Relaxed structures: Ni6MnO8

Biaxial strain was applied to Ni6MnO8 in the (0001) plane. Positive strain is tensile. The atoms and the rest of the lattice relaxed, so that the only stress is the imposed one.

Ni6MnO8 (R-3m), -0.5% biaxial strain in the (0001) plane, spin-polarized, relaxed in PBE (VASP):
{"group": "R-3m", "cell": {"a": 5.894, "c": 14.417}, "sites": [["Mn", "3a", 0, 0, 0], ["Ni", "9d", 0, 0.5, 0.5], ["Ni", "9e", 0, 0.5, 0], ["O", "6c", 0, 0, 0.2501], ["O", "18h", 0.0255, 0.5127, 0.743]]}

Ni6MnO8 (R-3m), +0.5% biaxial strain in the (0001) plane, spin-polarized, relaxed in PBE (VASP):
{"group": "R-3m", "cell": {"a": 5.953, "c": 14.268}, "sites": [["Mn", "3a", 0, 0, 0], ["Ni", "9d", 0, 0.5, 0.5], ["Ni", "9e", 0, 0.5, 0], ["O", "6c", 0, 0, 0.2507], ["O", "18h", 0.0268, 0.5134, 0.7431]]}

Ni6MnO8 (R-3m), +1% biaxial strain in the (0001) plane, spin-polarized, relaxed in PBE (VASP):
{"group": "R-3m", "cell": {"a": 5.983, "c": 14.192}, "sites": [["Mn", "3a", 0, 0, 0], ["Ni", "9d", 0, 0.5, 0.5], ["Ni", "9e", 0, 0.5, 0], ["O", "6c", 0, 0, 0.2511], ["O", "18h", 0.0275, 0.5138, 0.7433]]}

Ni6MnO8 (R-3m), +1% biaxial strain in the (0001) plane, other dimensions held, spin-polarized, relaxed in PBE (VASP):
{"group": "R-3m", "cell": {"a": 5.983, "c": 14.342}, "sites": [["Mn", "3a", 0, 0, 0], ["Ni", "9d", 0, 0.5, 0.5], ["Ni", "9e", 0, 0.5, 0], ["O", "6c", 0, 0, 0.2507], ["O", "18h", 0.028, 0.514, 0.7429]]}
